Relaxed structures: Sc3Zr

In Sc3Zr, a fraction x of the Zr atoms was replaced by Hf. Every composition used one cell of 8 atoms with 2 of these sites, and the atoms and the lattice relaxed.

Sc3Zr (Pmmn), relaxed in PBEsol (our DFT code):
{"group": "Pmmn", "origin": 2, "cell": {"a": 5.063, "b": 6.483, "c": 5.629}, "sites": [["Sc", "2a", 0.25, 0.25, 0.1605], ["Sc", "4e", 0.25, 0.5019, 0.6666], ["Zr", "2b", 0.25, 0.75, 0.1655]]}

Sc3Zr (Pmmn), relaxed in OFR2 (VASP):
{"group": "Pmmn", "origin": 2, "cell": {"a": 5.111, "b": 6.546, "c": 5.68}, "sites": [["Sc", "2a", 0.25, 0.25, 0.1621], ["Sc", "4e", 0.25, 0.5018, 0.6667], ["Zr", "2b", 0.25, 0.75, 0.1644]]}

Sc3Zr (Pmmn), relaxed in HSE06 (our DFT code):
{"group": "Pmmn", "origin": 2, "cell": {"a": 5.136, "b": 6.647, "c": 5.746}, "sites": [["Sc", "2a", 0.25, 0.25, 0.1711], ["Sc", "4e", 0.25, 0.5052, 0.6658], ["Zr", "2b", 0.25, 0.75, 0.1587]]}

Sc3Zr (Pmmn), relaxed in LDA (SIESTA):
{"group": "Pmmn", "origin": 2, "cell": {"a": 5.0, "b": 6.387, "c": 5.545}, "sites": [["Sc", "2a", 0.25, 0.25, 0.1606], ["Sc", "4e", 0.25, 0.5018, 0.6662], ["Zr", "2b", 0.25, 0.75, 0.1664]]}

Sc6HfZr (Pmm2), relaxed in PBEsol (our DFT code):
{"group": "Pmm2", "cell": {"a": 5.045, "b": 6.475, "c": 5.62}, "sites": [["Hf", "1c", 0.5, 0, 0.1663], ["Sc", "1a", 0, 0, 0.8406], ["Sc", "1d", 0.5, 0.5, 0.1605], ["Sc", "2g", 0, 0.2507, 0.3324], ["Sc", "2h", 0.5, 0.2473, 0.6669], ["Zr", "1b", 0, 0.5, 0.8339]]}

Sc6HfZr (Pmm2), relaxed in OFR2 (VASP):
{"group": "Pmm2", "cell": {"a": 5.092, "b": 6.532, "c": 5.665}, "sites": [["Hf", "1c", 0.5, 0, 0.1654], ["Sc", "1a", 0, 0, 0.8394], ["Sc", "1d", 0.5, 0.5, 0.1621], ["Sc", "2g", 0, 0.2505, 0.3322], ["Sc", "2h", 0.5, 0.2472, 0.667], ["Zr", "1b", 0, 0.5, 0.8347]]}

Sc6HfZr (Pmm2), relaxed in HSE06 (our DFT code):
{"group": "Pmm2", "cell": {"a": 5.128, "b": 6.637, "c": 5.733}, "sites": [["Hf", "1c", 0.5, 0, 0.1608], ["Sc", "1a", 0, 0, 0.831], ["Sc", "1d", 0.5, 0.5, 0.1698], ["Sc", "2g", 0, 0.2537, 0.3328], ["Sc", "2h", 0.5, 0.2442, 0.6663], ["Zr", "1b", 0, 0.5, 0.8404]]}

Sc6HfZr (Pmm2), relaxed in LDA (SIESTA):
{"group": "Pmm2", "cell": {"a": 4.973, "b": 6.376, "c": 5.535}, "sites": [["Hf", "1c", 0.5, 0, 0.1665], ["Sc", "1a", 0, 0, 0.8411], ["Sc", "1d", 0.5, 0.5, 0.1608], ["Sc", "2g", 0, 0.2502, 0.3327], ["Sc", "2h", 0.5, 0.2469, 0.6665], ["Zr", "1b", 0, 0.5, 0.8333]]}

Sc3Hf (Pmmn), relaxed in PBEsol (our DFT code):
{"group": "Pmmn", "origin": 2, "cell": {"a": 5.028, "b": 6.464, "c": 5.609}, "sites": [["Hf", "2b", 0.25, 0.75, 0.1666], ["Sc", "2a", 0.25, 0.25, 0.1594], ["Sc", "4e", 0.25, 0.5015, 0.6677]]}

Sc3Hf (Pmmn), relaxed in OFR2 (VASP):
{"group": "Pmmn", "origin": 2, "cell": {"a": 5.075, "b": 6.515, "c": 5.65}, "sites": [["Hf", "2b", 0.25, 0.75, 0.166], ["Sc", "2a", 0.25, 0.25, 0.1605], ["Sc", "4e", 0.25, 0.5015, 0.668]]}

Sc3Hf (Pmmn), relaxed in HSE06 (our DFT code):
{"group": "Pmmn", "origin": 2, "cell": {"a": 5.126, "b": 6.626, "c": 5.718}, "sites": [["Hf", "2b", 0.25, 0.75, 0.1613], ["Sc", "2a", 0.25, 0.25, 0.1683], ["Sc", "4e", 0.25, 0.5044, 0.6677]]}

Sc3Hf (Pmmn), relaxed in LDA (SIESTA):
{"group": "Pmmn", "origin": 2, "cell": {"a": 4.949, "b": 6.362, "c": 5.523}, "sites": [["Hf", "2b", 0.25, 0.75, 0.167], ["Sc", "2a", 0.25, 0.25, 0.159], ["Sc", "4e", 0.25, 0.5014, 0.6675]]}
